Relaxed structures: ScHfP2

In ScHfP2, every Hf atom was replaced by Ti, Zr or Ta. Each began in the structure of ScHfP2, and the atoms and the lattice relaxed within its symmetry.

ScTiP2 (I41/amd), relaxed in PBEsol:
{"group": "I4_1/amd", "origin": 2, "cell": {"a": 5.078, "c": 10.164}, "sites": [["P", "8e", 0, 0.25, 0.1203], ["Sc", "4b", 0, 0.25, 0.375], ["Ti", "4a", 0, 0.25, 0.875]]}

ScTiP2 (I41/amd), relaxed in r2SCAN+SOC:
{"group": "I4_1/amd", "origin": 2, "cell": {"a": 5.138, "c": 10.288}, "sites": [["P", "8e", 0, 0.25, 0.12], ["Sc", "4b", 0, 0.25, 0.375], ["Ti", "4a", 0, 0.25, 0.875]]}

ScZrP2 (I41/amd), relaxed in PBEsol:
{"group": "I4_1/amd", "origin": 2, "cell": {"a": 5.229, "c": 10.489}, "sites": [["P", "8e", 0, 0.25, 0.1265], ["Sc", "4b", 0, 0.25, 0.375], ["Zr", "4a", 0, 0.25, 0.875]]}

ScZrP2 (I41/amd), relaxed in r2SCAN+SOC:
{"group": "I4_1/amd", "origin": 2, "cell": {"a": 5.288, "c": 10.619}, "sites": [["P", "8e", 0, 0.25, 0.1261], ["Sc", "4b", 0, 0.25, 0.375], ["Zr", "4a", 0, 0.25, 0.875]]}

ScTaP2 (I41/amd), unstable to distortion according to a learned potential, relaxed in PBEsol:
{"group": "I4_1/amd", "origin": 2, "cell": {"a": 5.093, "c": 10.194}, "sites": [["P", "8e", 0, 0.25, 0.1231], ["Sc", "4b", 0, 0.25, 0.375], ["Ta", "4a", 0, 0.25, 0.875]]}

ScTaP2 (I41/amd), unstable to distortion according to a learned potential, relaxed in r2SCAN+SOC:
{"group": "I4_1/amd", "origin": 2, "cell": {"a": 5.14, "c": 10.295}, "sites": [["P", "8e", 0, 0.25, 0.1223], ["Sc", "4b", 0, 0.25, 0.375], ["Ta", "4a", 0, 0.25, 0.875]]}

ScTiP2 (I41/amd), held on the lattice of ScHfP2, relaxed in r2SCAN:
{"group": "I4_1/amd", "origin": 2, "cell": {"a": 5.252, "c": 10.549}, "sites": [["P", "8e", 0, 0.25, 0.1195], ["Sc", "4b", 0, 0.25, 0.375], ["Ti", "4a", 0, 0.25, 0.875]]}

ScTiP2 (I41/amd), held on the lattice of ScHfP2, relaxed in PBEsol:
{"group": "I4_1/amd", "origin": 2, "cell": {"a": 5.199, "c": 10.433}, "sites": [["P", "8e", 0, 0.25, 0.1199], ["Sc", "4b", 0, 0.25, 0.375], ["Ti", "4a", 0, 0.25, 0.875]]}

ScTiP2 (I41/amd), held on the lattice of ScHfP2, relaxed in r2SCAN+SOC:
{"group": "I4_1/amd", "origin": 2, "cell": {"a": 5.249, "c": 10.546}, "sites": [["P", "8e", 0, 0.25, 0.1196], ["Sc", "4b", 0, 0.25, 0.375], ["Ti", "4a", 0, 0.25, 0.875]]}
